Crystal record: CsKAgScCl6 (P4/nmm)

CsKAgScCl6 was built from Cs2AgInCl6 (Fm-3m) by replacing 50% of the Cs by K in an ordered pattern, then rearranging the K and Cs atoms into a pattern of space group P4/nmm, then replacing In by Sc.

VASP relaxed the cell in PBEsol, with PBE PAW potentials (Cl, K_sv, Sc_sv, Ag, Cs_sv), a 450 eV cutoff, Gaussian smearing of 0.02 eV. A copy was also relaxed with the machine-learned potential PET-MAD-S 1.6.

Computing times, on virtual CPUs of a shared server
Method | k-points | One run
PBEsol (VASP) | 3×3×2 | 6.7 min on 1 CPU
PET-MAD-S 1.6 | n/a | under 1 s on 1 CPU
One run is the wall time to compute the 20-atom cell from scratch, at fixed geometry with those k-points, plus any analysis of its bands, orbitals and charges, which differs between methods.

The crystal is tetragonal (P4/nmm). Its primitive cell in POSCAR format:
CsKAgScCl6
1.0
5.1268 0 5.1268
5.1268 0 -5.1268
0 10.2363 0
Cl Ag Sc K Cs
12 2 2 2 2
Direct
0.741 0.741 0.5086
0.241 0.241 0.9914
0.741 0.259 0.5086
0.241 0.759 0.9914
0.259 0.259 0.5086
0.759 0.759 0.9914
0 0 0.2358
0.5 0.5 0.7465
0 0 0.7535
0.5 0.5 0.2642
0.259 0.741 0.5086
0.759 0.241 0.9914
0 0 0.4927
0.5 0.5 0.0073
0 0 0.9923
0.5 0.5 0.5077
0.5 0 0.75
0 0.5 0.75
0 0.5 0.25
0.5 0 0.25

Property | Method and value
Band gap (eV) | PBEsol gives 3.11
Formation energy (eV/atom) | PBEsol gives −1.806, PET-MAD-S 1.6 gives −2.074
Volume per atom (Å³) | PBEsol gives 26.91, PET-MAD-S 1.6 gives 27.99
Harmonic-mean hole mass (m_e) | PBEsol gives 0.84

In PBEsol the gap is direct; the valence edge is mainly Ag d and Cl p; the conduction edge is mainly Sc d.

At 0 K, PET-MAD-S 1.6 finds it unstable, with imaginary vibration at the zone centre (down to 39i cm⁻¹).